Relaxed structures from a DFT study of O on Si's site in MoSi2 (P6222)

They can include metastable forms and reference structures, such as a clean host or a free molecule. Learned potentials proposed many of the starting structures, and made any amorphous part.

A periodic cell (Mo24OSi47, charge -4), relaxed in r2SCAN:
72
Lattice="0 -7.9397 -6.5772 0 -7.9397 6.5772 -9.1679 0 -6.5772" pbc="T T T"
Si -8.041 -8.566 -10.957
Mo -8.021 -9.916 -8.79
Si -8.066 -7.306 -8.758
Si -5.708 -8.602 -8.746
Mo -5.722 -5.942 -8.738
Si -7.988 -4.624 -8.744
Mo -4.601 -11.904 -6.573
Mo -9.164 -11.832 -6.564
Si -6.878 -10.605 -6.56
Si -4.597 -9.239 -6.554
Mo -6.885 -7.948 -6.566
Si -9.163 -6.636 -6.577
Si -4.579 -6.63 -6.566
Si -6.886 -5.265 -6.563
Si -6.958 -13.229 -6.532
Mo -2.416 -7.971 -6.544
Si -6.883 -2.657 -6.525
Si -1.062 -7.233 -4.528
Si -5.751 -12.555 -4.372
Si -8.018 -11.251 -4.362
Si -3.432 -11.252 -4.376
Mo -5.748 -9.91 -4.354
Mo -1.125 -9.929 -4.414
Si -8.048 -8.584 -4.354
Si -3.457 -8.579 -4.357
Si -5.737 -7.283 -4.363
Mo -8.01 -5.956 -4.399
Mo -3.474 -5.942 -4.367
Si -5.737 -4.624 -4.366
Si -1.129 -4.646 -4.395
Si -8.013 -3.325 -4.373
Si -3.418 -3.327 -4.376
Mo -5.692 -2.008 -4.355
Si -5.67 -15.226 -4.317
Mo -7.997 -13.854 -4.279
Mo -1.202 -13.86 -2.312
Si -3.465 -15.206 -2.18
Si -3.402 -12.56 -2.156
Si -5.757 -11.253 -2.167
Si -1.168 -11.251 -2.199
Mo -3.438 -9.913 -2.193
Si -5.762 -8.573 -2.155
Si -1.129 -8.568 -2.236
Si -3.474 -7.284 -2.183
Mo -5.78 -5.978 -2.155
Mo -1.174 -5.97 -2.19
Si -3.417 -4.614 -2.18
Si -5.796 -3.339 -2.171
Si -1.176 -3.326 -2.175
Mo -3.451 -1.995 -2.183
Mo -8.028 -9.929 -2.145
Si -8.171 -7.253 -2.128
Si -8.048 -4.673 -2.148
O -8.6 -7.359 -0.416
Si -2.155 -13.315 0.011
Mo -4.576 -11.903 0.01
Si -2.275 -10.635 0.004
Si -4.549 -9.27 0.009
Si -0.015 -9.269 -0.005
Mo -2.278 -7.951 0.014
Si -4.57 -6.658 0.025
Si -2.3 -5.275 0.002
Mo -0.008 -4.003 0.005
Si -2.286 -2.666 0.002
Si -0.039 -1.075 -0.03
Mo -6.735 -7.976 0.155
Mo -1.158 -9.919 2.217
Si -3.442 -8.589 2.21
Si -1.114 -7.305 2.187
Mo -3.459 -5.938 2.18
Si -1.187 -4.6 2.182
Si -1.177 -8.577 4.397

A periodic cell (Mo24OSi47, charge -2), relaxed in r2SCAN:
72
Lattice="0 -7.9397 -6.5772 0 -7.9397 6.5772 -9.1679 0 -6.5772" pbc="T T T"
Si -8.089 -8.553 -11.005
Mo -8.007 -9.91 -8.804
Si -5.724 -8.605 -8.776
Si -8.066 -7.302 -8.779
Mo -5.724 -5.958 -8.771
Si -8 -4.633 -8.767
Si -7.014 -13.244 -6.596
Si -6.883 -10.612 -6.584
Si -4.596 -9.245 -6.574
Mo -2.382 -8.014 -6.554
Mo -6.887 -7.939 -6.578
Si -4.578 -6.635 -6.584
Si -6.885 -5.276 -6.593
Mo -4.59 -3.974 -6.583
Si -6.882 -2.681 -6.585
Si -1.055 -7.241 -4.57
Si -8.074 -8.635 -4.454
Si -5.731 -15.234 -4.376
Si -5.769 -12.57 -4.402
Si -8.012 -11.267 -4.384
Si -3.431 -11.277 -4.379
Mo -1.154 -9.972 -4.37
Mo -5.737 -9.92 -4.386
Si -3.446 -8.594 -4.367
Si -5.708 -7.3 -4.397
Mo -8.033 -5.961 -4.394
Mo -3.461 -5.952 -4.395
Si -5.745 -4.612 -4.398
Si -1.13 -4.649 -4.41
Si -8.016 -3.308 -4.398
Si -3.43 -3.329 -4.391
Mo -5.737 -1.978 -4.42
Mo -8.005 -13.869 -4.324
Si -7.92 -7.36 -2.351
Si -1.134 -8.555 -2.255
Si -3.48 -15.247 -2.178
Si -3.385 -12.592 -2.15
Si -5.752 -11.272 -2.203
Si -1.181 -11.24 -2.185
Mo -8.032 -9.922 -2.196
Mo -3.457 -9.93 -2.196
Si -5.713 -8.598 -2.183
Si -3.462 -7.288 -2.2
Mo -5.729 -5.965 -2.206
Mo -1.166 -5.968 -2.198
Si -8.004 -4.583 -2.196
Si -3.417 -4.631 -2.194
Si -5.763 -3.317 -2.199
Si -1.19 -3.339 -2.198
Mo -3.474 -2.009 -2.205
Mo -1.135 -13.902 -2.131
O -8.649 -6.894 -0.917
Si -2.186 -13.294 0.049
Mo -0.015 -11.792 -0.015
Si -2.301 -10.62 0.002
Si -0.041 -9.265 -0.043
Si -4.599 -9.234 -0.006
Mo -6.883 -7.928 0.02
Mo -2.302 -7.946 0
Si -0.006 -6.651 -0.008
Si -4.587 -6.628 0.004
Si -2.301 -5.283 0.003
Mo -4.596 -3.986 0.006
Mo -0.01 -3.987 -0.001
Si -2.309 -2.687 0
Si -0.061 -1.282 0.004
Mo -1.177 -9.917 2.206
Si -3.455 -8.6 2.197
Si -1.134 -7.308 2.223
Mo -3.427 -5.975 2.203
Si -1.158 -4.653 2.227
Si -1.167 -8.625 4.417

A periodic cell (Mo24OSi47, charge -4), relaxed in r2SCAN:
72
Lattice="0 -7.9397 -6.5772 0 -7.9397 6.5772 -9.1679 0 -6.5772" pbc="T T T"
Si -8.088 -8.568 -10.976
Mo -8.016 -9.924 -8.803
Si -5.713 -8.61 -8.768
Si -8.063 -7.309 -8.767
Mo -5.726 -5.949 -8.76
Si -7.987 -4.618 -8.761
Si -7.237 -13.433 -6.664
Si -6.87 -10.657 -6.579
Si -4.585 -9.24 -6.582
Mo -2.36 -7.989 -6.566
Mo -6.881 -7.949 -6.583
Si -4.565 -6.643 -6.593
Si -6.884 -5.279 -6.585
Si -6.842 -2.681 -6.573
Si -1.052 -7.235 -4.56
Si -5.786 -12.583 -4.465
Si -8.014 -11.257 -4.382
Si -3.455 -11.261 -4.389
Mo -1.159 -9.953 -4.381
Mo -5.745 -9.909 -4.393
Si -8.049 -8.608 -4.413
Si -3.451 -8.583 -4.378
Si -5.717 -7.285 -4.385
Mo -8.022 -5.954 -4.413
Mo -3.452 -5.947 -4.4
Si -5.737 -4.616 -4.389
Si -1.134 -4.64 -4.406
Si -8.012 -3.314 -4.406
Si -3.421 -3.326 -4.393
Mo -5.712 -2.008 -4.371
Si -5.699 -15.242 -4.349
Mo -8.001 -13.863 -4.287
Mo -1.236 -13.866 -2.336
Si -8.136 -7.275 -2.253
Si -3.459 -15.222 -2.212
Si -3.418 -12.573 -2.183
Si -5.75 -11.27 -2.224
Si -1.202 -11.266 -2.204
Mo -8.024 -9.924 -2.182
Mo -3.46 -9.919 -2.208
Si -5.763 -8.585 -2.182
Si -1.133 -8.563 -2.249
Si -3.476 -7.287 -2.197
Mo -5.74 -5.972 -2.191
Mo -1.164 -5.969 -2.197
Si -8.052 -4.603 -2.222
Si -3.415 -4.621 -2.205
Si -5.775 -3.341 -2.18
Si -1.18 -3.318 -2.197
Mo -3.448 -1.99 -2.207
O -8.368 -6.903 -0.585
Si -2.155 -13.306 -0.011
Mo -4.579 -11.909 -0.01
Mo -0.016 -11.807 -0.002
Si -2.29 -10.625 -0.008
Si -4.564 -9.266 -0.012
Si -0.022 -9.27 -0.026
Mo -2.29 -7.952 -0.008
Si -0.001 -6.656 -0.008
Si -4.611 -6.628 0.003
Si -2.309 -5.278 -0.02
Mo -4.571 -3.96 -0.019
Mo -0.008 -3.98 -0.005
Si -2.31 -2.677 -0.009
Si -0.036 -1.304 0.017
Mo -6.787 -8.039 0.105
Mo -1.161 -9.908 2.213
Si -3.454 -8.593 2.191
Si -1.144 -7.312 2.18
Mo -3.483 -5.941 2.151
Si -1.208 -4.605 2.162
Si -1.108 -8.548 4.43

A periodic cell (Mo54OSi107, charge -2), relaxed in r2SCAN:
162
Lattice="0 0 13.1544 13.7519 0 0 6.876 11.9095 0" pbc="T T T"
Mo 2.285 0.024 0.015
Si 4.572 1.323 0.007
Si 9.169 1.311 0.002
Si 6.874 2.673 0.003
Si 6.876 5.269 -0.001
Si 11.453 5.269 0.012
Si 16.04 5.28 0.005
Si 9.164 6.641 0.003
Si 13.743 6.623 0.007
Si 9.149 9.246 0.005
Si 13.746 9.242 0.003
Si 18.318 9.24 0.004
Si 6.825 10.629 0.006
Si 11.45 10.625 0.002
Si 16.04 10.608 0.011
Mo 18.247 11.848 0.014
Si 11.58 2.595 0.058
Si 12.702 0.71 2.011
Si 3.437 0.662 2.201
Si 8.04 0.654 2.186
Mo 5.726 1.99 2.191
Mo 10.296 1.994 2.194
Si 3.402 3.326 2.173
Si 8.008 3.322 2.191
Si 12.631 3.306 2.176
Si 5.745 4.624 2.19
Si 10.344 4.617 2.197
Si 14.919 4.634 2.2
Mo 8.02 5.96 2.194
Mo 12.587 5.975 2.226
Mo 17.195 5.969 2.196
Si 5.711 7.293 2.192
Si 10.289 7.295 2.195
Si 14.869 7.296 2.192
Si 8.025 8.606 2.19
Si 12.614 8.595 2.194
Si 17.204 8.594 2.192
Mo 5.732 9.897 2.207
Mo 10.305 9.941 2.179
Mo 14.883 9.929 2.2
Si 7.954 11.302 2.157
Si 12.58 11.269 2.196
Si 17.176 11.269 2.209
Mo 1.17 2.018 2.256
Si 19.495 11.302 4.321
Si 1.114 0.649 4.38
Si 5.709 0.658 4.386
Si 10.299 0.66 4.379
Mo 3.456 1.999 4.397
Mo 8.017 1.989 4.39
Mo 12.597 1.986 4.389
Si 5.751 3.323 4.383
Si 10.339 3.32 4.387
Si 14.927 3.327 4.386
Si 3.421 4.624 4.377
Si 8.007 4.623 4.384
Si 12.581 4.613 4.383
Mo 5.731 5.956 4.387
Mo 10.306 5.959 4.397
Mo 14.898 5.964 4.395
Si 8.042 7.295 4.381
Si 12.622 7.299 4.392
Si 17.209 7.296 4.383
Si 5.707 8.596 4.383
Si 10.29 8.601 4.383
Si 14.873 8.595 4.383
Mo 8.024 9.931 4.383
Mo 12.597 9.933 4.388
Mo 17.183 9.93 4.387
Si 10.326 11.268 4.377
Si 14.917 11.268 4.385
Si 6.851 10.613 6.536
Mo 2.296 0.008 6.572
Mo 6.878 0.004 6.578
Mo 11.46 0.003 6.577
Si 4.589 1.306 6.575
Si 9.176 1.305 6.578
Si 13.748 1.299 6.575
Si 2.298 2.678 6.567
Si 6.882 2.674 6.578
Si 11.47 2.667 6.585
Mo 4.59 3.975 6.577
Mo 9.173 3.966 6.586
Mo 13.754 3.968 6.585
Si 6.879 5.271 6.575
Si 11.462 5.266 6.583
Si 16.046 5.274 6.575
Si 4.585 6.643 6.573
Si 9.167 6.643 6.577
Si 13.747 6.641 6.58
Mo 6.876 7.941 6.571
Mo 11.457 7.945 6.58
Mo 16.042 7.945 6.576
Si 9.161 9.245 6.571
Si 13.75 9.246 6.576
Si 18.332 9.244 6.572
Si 11.458 10.616 6.574
Si 16.045 10.616 6.577
Si 7.984 11.222 8.702
Si 3.468 0.649 8.763
Si 12.639 0.638 8.806
Si 8.048 0.652 8.773
Mo 1.151 1.984 8.772
Mo 5.739 1.988 8.764
Mo 10.337 1.98 8.792
Si 3.426 3.334 8.762
Si 8.009 3.319 8.775
Si 12.598 3.297 8.807
Si 5.754 4.623 8.767
Si 10.341 4.609 8.785
Si 14.925 4.625 8.766
Mo 3.445 5.959 8.76
Mo 8.024 5.955 8.769
Mo 12.606 5.953 8.775
Si 5.71 7.288 8.766
Si 10.295 7.288 8.769
Si 14.876 7.301 8.764
Si 8.04 8.582 8.766
Si 12.624 8.592 8.772
Si 17.211 8.587 8.764
Mo 5.727 9.921 8.755
Mo 10.311 9.93 8.767
Mo 14.892 9.932 8.767
Si 12.59 11.262 8.768
Si 17.176 11.261 8.77
Si 1.266 0.58 10.805
Mo 3.453 1.989 10.95
Mo 14.912 5.98 10.933
Mo 17.17 9.91 10.939
Si 10.283 0.643 10.977
Si 5.71 0.659 10.962
Mo 8.019 1.988 10.961
Mo 12.622 1.988 11.027
Si 5.757 3.326 10.96
Si 10.375 3.301 11.012
Si 14.924 3.365 10.971
Si 3.418 4.629 10.964
Si 8.011 4.618 10.967
Si 12.585 4.643 10.973
Mo 5.73 5.955 10.958
Mo 10.308 5.959 10.96
Si 8.036 7.283 10.967
Si 12.626 7.298 10.969
Si 17.203 7.29 10.957
Si 5.701 8.586 10.96
Si 10.29 8.588 10.96
Si 14.872 8.593 10.959
Mo 8.014 9.927 10.952
Mo 12.597 9.93 10.964
Si 19.461 11.224 10.992
Si 10.338 11.258 10.974
Si 14.912 11.26 10.969
O 14.278 1.047 12.217
Si 2.178 2.657 13.149
Mo 4.581 3.976 13.148
Mo 13.745 4.092 13.145
Mo 6.867 7.938 13.146
Mo 6.861 0.006 13.151
Mo 9.169 3.971 13.152
Si 4.58 6.642 13.153
Mo 11.45 7.949 13.151
Mo 16.034 7.942 13.152

A periodic cell (Mo54OSi107, charge -4), relaxed in r2SCAN:
162
Lattice="0 0 13.1544 13.7519 0 0 6.876 11.9095 0" pbc="T T T"
Mo 6.883 0.001 0.006
Si 4.595 1.292 0.035
Si 11.601 2.569 0.003
Si 2.229 2.66 0.046
Si 6.878 2.672 0.01
Mo 4.582 3.968 0.007
Mo 9.166 3.971 0.001
Mo 13.761 4.05 0.008
Si 11.465 5.245 0.001
Si 6.881 5.284 0.004
Si 16.041 5.268 0.008
Si 4.585 6.636 -0.001
Si 9.173 6.637 0.012
Si 13.748 6.605 0.006
Mo 6.876 7.902 -0.001
Mo 11.463 7.936 0.003
Mo 16.042 7.938 0.004
Si 13.759 9.23 0.009
Si 9.146 9.257 0.045
Si 11.499 10.586 0.009
Si 16.045 10.611 0.007
Mo 18.211 11.871 0.001
Mo 9.318 11.884 0.148
Si 12.692 0.707 2.038
Si 8.056 0.653 2.191
Mo 5.756 1.987 2.213
Mo 10.297 1.995 2.196
Si 3.421 3.324 2.203
Si 8.019 3.32 2.199
Si 12.635 3.285 2.169
Si 5.757 4.62 2.196
Si 10.352 4.611 2.19
Si 14.924 4.619 2.205
Mo 3.451 5.967 2.2
Mo 8.031 5.953 2.212
Mo 12.6 5.963 2.223
Si 5.721 7.293 2.191
Si 10.305 7.288 2.205
Si 14.879 7.287 2.194
Si 8.039 8.597 2.19
Si 12.626 8.587 2.208
Si 17.223 8.596 2.186
Mo 5.763 9.915 2.163
Mo 10.36 9.907 2.224
Mo 14.898 9.918 2.204
Si 8.004 11.283 2.196
Si 12.614 11.255 2.209
Si 17.183 11.269 2.197
Si 3.507 0.652 2.259
Mo 1.187 2.021 2.296
Si 19.5 11.29 4.326
Si 1.115 0.641 4.393
Si 5.718 0.654 4.407
Si 10.299 0.66 4.376
Mo 3.469 1.997 4.421
Mo 8.018 1.985 4.403
Mo 12.589 1.979 4.398
Si 5.753 3.327 4.399
Si 10.335 3.321 4.383
Si 14.936 3.325 4.395
Si 3.425 4.629 4.392
Si 8.002 4.622 4.391
Si 12.58 4.604 4.377
Mo 5.733 5.963 4.388
Mo 10.309 5.956 4.398
Mo 14.905 5.963 4.397
Si 8.046 7.296 4.389
Si 12.627 7.29 4.396
Si 17.214 7.299 4.387
Si 5.72 8.606 4.376
Si 10.292 8.587 4.399
Si 14.879 8.589 4.389
Mo 8.024 9.927 4.386
Mo 12.619 9.927 4.413
Mo 17.198 9.929 4.376
Si 10.344 11.258 4.404
Si 14.917 11.262 4.391
Mo 6.87 0 6.595
Si 4.579 1.295 6.599
Si 9.161 1.293 6.574
Si 13.746 1.293 6.572
Si 2.288 2.677 6.584
Si 6.87 2.671 6.59
Si 11.453 2.672 6.57
Mo 4.586 3.981 6.594
Mo 9.158 3.983 6.576
Mo 13.747 3.978 6.578
Si 6.873 5.275 6.584
Si 11.456 5.271 6.577
Si 16.039 5.27 6.59
Si 4.583 6.641 6.581
Si 9.163 6.641 6.585
Si 13.749 6.639 6.583
Mo 6.873 7.942 6.581
Mo 11.454 7.945 6.588
Mo 16.045 7.945 6.584
Si 9.163 9.248 6.588
Si 13.751 9.238 6.587
Si 18.335 9.246 6.574
Si 6.867 10.613 6.569
Si 11.457 10.61 6.595
Si 16.043 10.608 6.579
Mo 9.167 11.901 6.577
Mo 18.33 11.899 6.579
Mo 1.154 1.986 8.742
Mo 10.272 1.997 8.735
Si 12.629 0.638 8.751
Si 3.431 0.652 8.794
Si 8.034 0.655 8.773
Mo 5.712 1.986 8.785
Si 3.409 3.313 8.782
Si 7.997 3.322 8.774
Si 12.551 3.334 8.751
Si 5.741 4.619 8.779
Si 10.32 4.624 8.78
Si 14.911 4.601 8.792
Mo 3.437 5.95 8.77
Mo 8.012 5.962 8.779
Mo 12.597 5.964 8.769
Si 5.703 7.29 8.777
Si 10.287 7.296 8.782
Si 14.874 7.288 8.772
Si 8.027 8.595 8.781
Si 12.62 8.589 8.781
Si 17.208 8.585 8.77
Mo 5.725 9.918 8.769
Mo 10.303 9.927 8.79
Mo 14.888 9.925 8.768
Si 7.995 11.266 8.794
Si 12.575 11.262 8.79
Si 17.156 11.269 8.771
Mo 12.543 2.017 10.828
Si 10.281 0.672 10.948
Mo 14.9 5.962 10.944
Mo 17.165 9.911 10.937
Si 5.688 0.646 10.981
Si 0.997 0.683 11.025
Mo 3.396 1.969 10.986
Mo 7.999 1.99 10.96
Si 5.74 3.323 10.976
Si 10.34 3.313 10.986
Si 14.866 3.261 11.006
Si 3.384 4.601 10.976
Si 7.999 4.616 10.97
Si 12.581 4.608 10.963
Mo 5.715 5.946 10.954
Mo 10.302 5.963 10.964
Si 8.034 7.281 10.98
Si 12.623 7.282 10.975
Si 17.201 7.285 10.962
Si 5.705 8.592 10.98
Si 10.284 8.591 10.986
Si 14.872 8.583 10.961
Mo 8.015 9.911 10.989
Mo 12.602 9.917 10.968
Si 10.276 11.273 10.993
Si 14.909 11.261 10.968
Si 19.444 11.274 10.953
O 0.572 0.566 12.717
Si 9.172 1.32 13.143
Si 18.337 9.244 13.149
Si 6.841 10.838 13.103

A periodic cell (Mo24OSi47, charge -2), relaxed in r2SCAN:
72
Lattice="0 -7.9397 -6.5772 0 -7.9397 6.5772 -9.1679 0 -6.5772" pbc="T T T"
Si -8.044 -8.556 -11.017
Mo -7.979 -9.921 -8.811
Si -5.701 -8.616 -8.775
Si -8.025 -7.315 -8.772
Mo -5.705 -5.968 -8.758
Si -7.966 -4.637 -8.765
Si -6.996 -13.301 -6.593
Mo -9.136 -11.771 -6.585
Si -6.853 -10.63 -6.581
Si -9.129 -9.266 -6.572
Si -4.601 -9.249 -6.575
Mo -6.855 -7.954 -6.564
Mo -2.29 -7.997 -6.608
Si -9.133 -6.654 -6.578
Si -4.529 -6.644 -6.584
Si -6.858 -5.29 -6.575
Mo -9.142 -3.991 -6.563
Si -6.838 -2.685 -6.58
Si -9.133 -1.244 -6.585
Si -5.706 -15.237 -4.382
Si -5.755 -12.587 -4.404
Si -7.98 -11.268 -4.384
Si -3.414 -11.279 -4.384
Mo -1.124 -9.951 -4.384
Mo -5.705 -9.938 -4.385
Si -3.413 -8.618 -4.386
Si -5.683 -7.299 -4.385
Si -1.078 -7.286 -4.404
Mo -7.996 -5.969 -4.392
Mo -3.415 -5.971 -4.386
Si -1.077 -4.656 -4.36
Si -5.721 -4.631 -4.38
Si -7.972 -3.323 -4.387
Si -3.399 -3.331 -4.374
Mo -5.686 -2.005 -4.38
Mo -8.003 -13.892 -4.319
Si -8.009 -8.583 -4.335
Mo -1.12 -13.936 -2.299
Si -3.486 -15.256 -2.224
Si -3.364 -12.59 -2.164
Si -5.724 -11.28 -2.199
Si -1.155 -11.254 -2.188
Mo -7.989 -9.974 -2.202
Mo -3.417 -9.938 -2.193
Si -5.697 -8.602 -2.202
Si -1.089 -8.589 -2.203
Si -3.443 -7.309 -2.182
Mo -5.7 -5.967 -2.201
Mo -1.138 -5.968 -2.165
Si -7.981 -4.644 -2.196
Si -3.401 -4.646 -2.183
Si -5.746 -3.337 -2.189
Si -1.151 -3.342 -2.178
Mo -3.42 -1.999 -2.159
Si -8.078 -7.272 -2.065
O -1.06 -14.278 -0.274
Mo -4.563 -11.917 0.006
Si -2.254 -10.568 -0.008
Si -4.588 -9.242 -0.009
Mo -6.801 -7.989 -0.012
Mo -2.265 -7.95 0.012
Si -4.571 -6.638 0.01
Si -2.281 -5.288 0
Mo -4.573 -3.996 0.009
Si -2.258 -2.693 0.009
Si -2.227 -13.088 0.11
Mo -1.144 -9.933 2.222
Si -3.426 -8.62 2.19
Si -1.093 -7.326 2.179
Mo -3.405 -5.961 2.202
Si -1.136 -4.596 2.177
Si -1.045 -8.638 4.383

A periodic cell (Mo24OSi47, charge -4), relaxed in r2SCAN:
72
Lattice="0 -7.9397 -6.5772 0 -7.9397 6.5772 -9.1679 0 -6.5772" pbc="T T T"
Si -8.076 -8.559 -10.976
Mo -8.011 -9.917 -8.801
Si -5.707 -8.604 -8.765
Si -8.058 -7.303 -8.766
Mo -5.721 -5.944 -8.753
Si -7.984 -4.617 -8.757
Si -7.065 -13.312 -6.599
Mo -9.166 -11.814 -6.575
Si -6.868 -10.628 -6.575
Si -4.582 -9.236 -6.575
Mo -2.368 -7.983 -6.558
Mo -6.877 -7.945 -6.58
Si -9.163 -6.647 -6.583
Si -4.564 -6.638 -6.584
Si -6.88 -5.268 -6.58
Si -6.854 -2.669 -6.559
Si -1.051 -7.232 -4.549
Si -5.764 -12.568 -4.422
Si -8.011 -11.25 -4.377
Si -3.445 -11.254 -4.388
Mo -5.741 -9.909 -4.384
Mo -1.145 -9.943 -4.385
Si -8.049 -8.599 -4.402
Si -3.447 -8.58 -4.372
Si -5.721 -7.282 -4.379
Mo -8.013 -5.951 -4.41
Mo -3.451 -5.942 -4.392
Si -5.731 -4.615 -4.386
Si -1.125 -4.642 -4.407
Si -8.009 -3.316 -4.392
Si -3.416 -3.322 -4.389
Mo -5.706 -1.998 -4.375
Si -5.692 -15.232 -4.345
Mo -7.995 -13.855 -4.289
Mo -1.227 -13.859 -2.33
Si -3.456 -15.214 -2.202
Si -3.408 -12.565 -2.176
Si -5.748 -11.256 -2.202
Si -1.184 -11.259 -2.201
Mo -8.019 -9.923 -2.17
Mo -3.452 -9.912 -2.202
Si -5.763 -8.573 -2.174
Si -1.126 -8.56 -2.245
Si -8.133 -7.263 -2.212
Si -3.47 -7.283 -2.198
Mo -5.744 -5.968 -2.186
Mo -1.162 -5.965 -2.194
Si -8.043 -4.633 -2.189
Si -3.409 -4.614 -2.2
Si -5.78 -3.335 -2.185
Si -1.173 -3.315 -2.193
Mo -3.446 -1.989 -2.201
O -8.467 -7.03 -0.554
Si -2.153 -13.301 -0.007
Mo -4.573 -11.902 -0.004
Si -2.281 -10.624 -0.005
Si -4.563 -9.257 -0.008
Si -0.017 -9.271 -0.023
Mo -2.284 -7.949 -0.003
Si -4.586 -6.638 0.005
Si -2.301 -5.271 -0.012
Mo -4.586 -3.964 -0.016
Mo -0.003 -3.982 -0.002
Si -2.295 -2.668 -0.006
Si -0.026 -1.225 0.005
Mo -6.783 -7.989 0.112
Mo -1.157 -9.908 2.212
Si -3.448 -8.587 2.195
Si -1.13 -7.307 2.182
Mo -3.475 -5.936 2.159
Si -1.197 -4.6 2.17
Si -1.122 -8.552 4.418

A periodic cell (Mo24OSi47, charge -2), relaxed in HSE06:
72
Lattice="0 -7.9397 -6.5772 0 -7.9397 6.5772 -9.1679 0 -6.5772" pbc="T T T"
Si -8.088 -8.554 -11.005
Mo -8.002 -9.908 -8.807
Si -5.725 -8.605 -8.776
Si -8.064 -7.301 -8.778
Mo -5.721 -5.955 -8.766
Si -7.999 -4.633 -8.766
Si -7.022 -13.248 -6.593
Si -6.886 -10.613 -6.584
Si -4.597 -9.247 -6.574
Mo -2.389 -8.017 -6.558
Mo -6.887 -7.939 -6.58
Si -4.578 -6.635 -6.583
Si -6.887 -5.277 -6.59
Si -6.882 -2.678 -6.584
Si -1.054 -7.242 -4.576
Si -8.073 -8.635 -4.455
Si -5.734 -15.233 -4.376
Si -5.772 -12.571 -4.403
Si -8.014 -11.265 -4.384
Si -3.433 -11.275 -4.378
Mo -1.149 -9.976 -4.366
Mo -5.74 -9.921 -4.387
Si -3.446 -8.596 -4.368
Si -5.707 -7.3 -4.398
Mo -8.036 -5.961 -4.388
Mo -3.459 -5.951 -4.396
Si -5.744 -4.614 -4.398
Si -1.13 -4.646 -4.407
Si -8.016 -3.308 -4.397
Si -3.429 -3.329 -4.393
Mo -5.734 -1.979 -4.42
Mo -8.01 -13.868 -4.315
Si -7.915 -7.359 -2.352
Si -1.132 -8.555 -2.257
Si -3.481 -15.246 -2.18
Si -3.386 -12.591 -2.152
Si -5.75 -11.271 -2.205
Si -1.181 -11.24 -2.183
Mo -8.03 -9.92 -2.194
Mo -3.456 -9.929 -2.192
Si -5.712 -8.6 -2.184
Si -3.461 -7.287 -2.203
Mo -5.728 -5.968 -2.205
Mo -1.166 -5.968 -2.195
Si -8.006 -4.585 -2.194
Si -3.417 -4.631 -2.196
Si -5.761 -3.319 -2.198
Si -1.189 -3.338 -2.198
Mo -3.472 -2.008 -2.205
Mo -1.134 -13.905 -2.125
O -8.646 -6.896 -0.931
Si -2.181 -13.297 0.05
Mo -4.592 -11.915 -0.012
Mo -0.018 -11.791 -0.016
Si -2.301 -10.621 0.005
Si -0.041 -9.269 -0.044
Si -4.599 -9.235 -0.005
Mo -6.891 -7.92 0.017
Mo -2.304 -7.947 -0.006
Si -0.006 -6.651 -0.007
Si -4.589 -6.628 0.003
Si -2.299 -5.285 0.004
Mo -4.593 -3.991 0.005
Mo -0.011 -3.983 -0.005
Si -2.31 -2.685 0.004
Si -0.061 -1.28 0.004
Mo -1.177 -9.913 2.211
Si -3.455 -8.6 2.196
Si -1.135 -7.308 2.222
Mo -3.429 -5.973 2.202
Si -1.158 -4.654 2.228
Si -1.167 -8.622 4.418

A periodic cell (Mo24OSi47, charge -4), relaxed in HSE06:
72
Lattice="0 -7.9397 -6.5772 0 -7.9397 6.5772 -9.1679 0 -6.5772" pbc="T T T"
Si -8.035 -8.57 -10.956
Mo -8.019 -9.916 -8.793
Si -8.066 -7.306 -8.756
Si -5.707 -8.602 -8.747
Mo -5.715 -5.942 -8.734
Si -7.986 -4.625 -8.743
Mo -4.603 -11.897 -6.576
Mo -9.166 -11.83 -6.565
Si -6.879 -10.603 -6.561
Si -4.594 -9.238 -6.555
Mo -6.888 -7.951 -6.569
Si -9.166 -6.636 -6.577
Si -4.583 -6.628 -6.567
Si -6.885 -5.267 -6.564
Si -6.96 -13.23 -6.53
Mo -2.421 -7.967 -6.544
Si -6.885 -2.657 -6.52
Si -1.061 -7.235 -4.531
Si -5.749 -12.556 -4.373
Si -8.018 -11.249 -4.362
Si -3.433 -11.249 -4.38
Mo -5.75 -9.911 -4.353
Mo -1.121 -9.925 -4.419
Si -8.047 -8.585 -4.354
Si -3.461 -8.576 -4.36
Si -5.742 -7.28 -4.363
Mo -8.005 -5.959 -4.402
Mo -3.481 -5.939 -4.362
Si -5.735 -4.628 -4.367
Si -1.129 -4.649 -4.389
Si -8.016 -3.326 -4.373
Si -3.42 -3.324 -4.375
Mo -5.688 -2.014 -4.353
Si -5.67 -15.223 -4.314
Mo -7.999 -13.848 -4.27
Mo -1.205 -13.856 -2.321
Si -3.464 -15.202 -2.182
Si -3.407 -12.559 -2.158
Si -5.755 -11.252 -2.168
Si -1.169 -11.251 -2.203
Mo -3.437 -9.91 -2.198
Si -5.768 -8.571 -2.158
Si -1.13 -8.566 -2.237
Si -3.475 -7.282 -2.182
Mo -1.179 -5.971 -2.184
Si -8.051 -4.678 -2.152
Si -3.418 -4.611 -2.179
Si -5.795 -3.341 -2.171
Si -1.175 -3.328 -2.174
Mo -3.448 -1.991 -2.184
Mo -8.024 -9.924 -2.141
Si -8.18 -7.257 -2.114
Mo -5.786 -5.984 -2.147
O -8.576 -7.38 -0.421
Si -2.153 -13.315 0.014
Mo -4.576 -11.899 0.006
Si -2.275 -10.633 0.004
Si -4.543 -9.273 0.007
Si -0.013 -9.277 -0.005
Mo -2.278 -7.955 0.017
Si -4.571 -6.661 0.028
Si -2.301 -5.274 0.001
Mo -0.009 -4.008 0.002
Si -2.287 -2.661 0
Si -0.034 -1.063 -0.044
Mo -6.723 -7.972 0.168
Mo -1.156 -9.92 2.223
Si -3.442 -8.59 2.211
Si -1.113 -7.304 2.187
Mo -3.466 -5.936 2.171
Si -1.189 -4.602 2.18
Si -1.183 -8.578 4.399
